Orthorhombic Ca2Au3Al4Si2 from first principles

The starting structure is a calculated one, made by putting other elements into a structure from the Materials Project or the Crystallography Open Database and relaxing it with the learned potential PET-OMat.

VASP relaxed the cell in r2SCAN, with PBE PAW potentials (Al, Si, Ca_sv, Au), a 450 eV cutoff, Gaussian smearing of 0.1 eV. A copy was also relaxed with PBEsol (VASP) and the machine-learned potential MACE-MPA-0.

Computing times, on virtual CPUs of a shared Intel Xeon server
Method | k-points | One run
r2SCAN (VASP) | 7×7×7 | not given
r2SCAN (GPAW) | 7×7×7 | 18 min on 8 CPUs
PBEsol (VASP) | 7×7×7 | not given
MS0 (VASP) | 7×7×7 | not given
MACE-MPA-0 | n/a | under 1 s on 1 CPU
One run is the wall time to compute the 11-atom cell from scratch, at fixed geometry with those k-points, plus any analysis of its bands, orbitals and charges, which differs between methods.

The density of states is a broadened average over interpolated bands, and can be 20% or more from the value at the Fermi level itself.

data_Ca2Au3Al4Si2
_symmetry_space_group_name_H-M 'Cmmm'
_symmetry_Int_Tables_number 65
_cell_length_a 4.123
_cell_length_b 24.451
_cell_length_c 4.263
_cell_angle_alpha 90
_cell_angle_beta 90
_cell_angle_gamma 90
loop_
_atom_site_label
_atom_site_fract_x
_atom_site_fract_y
_atom_site_fract_z
Al1 0 0.4367 0
Al2 0 0.0609 0.5
Si1 0 0.2754 0.5
Ca1 0 0.1767 0
Au1 0 0 0
Au2 0 0.3756 0.5

At 0 K, PBEsol finds no imaginary vibration at the zone centre.

Formation energy (eV/atom): r2SCAN gives −0.631, PBEsol gives −0.604, MACE-MPA-0 gives −0.576
Volume per atom (Å³): r2SCAN gives 19.53, PBEsol gives 19.31, MACE-MPA-0 gives 19.91
Bulk modulus (GPa): PBEsol gives 92, MACE-MPA-0 gives 80
Density of states within 0.4 eV of E_F (states/eV per atom): r2SCAN gives 0.30, PBEsol gives 0.32
Highest phonon at Γ (cm⁻¹): PBEsol gives 391, MACE-MPA-0 gives 354

It has no band gap in r2SCAN.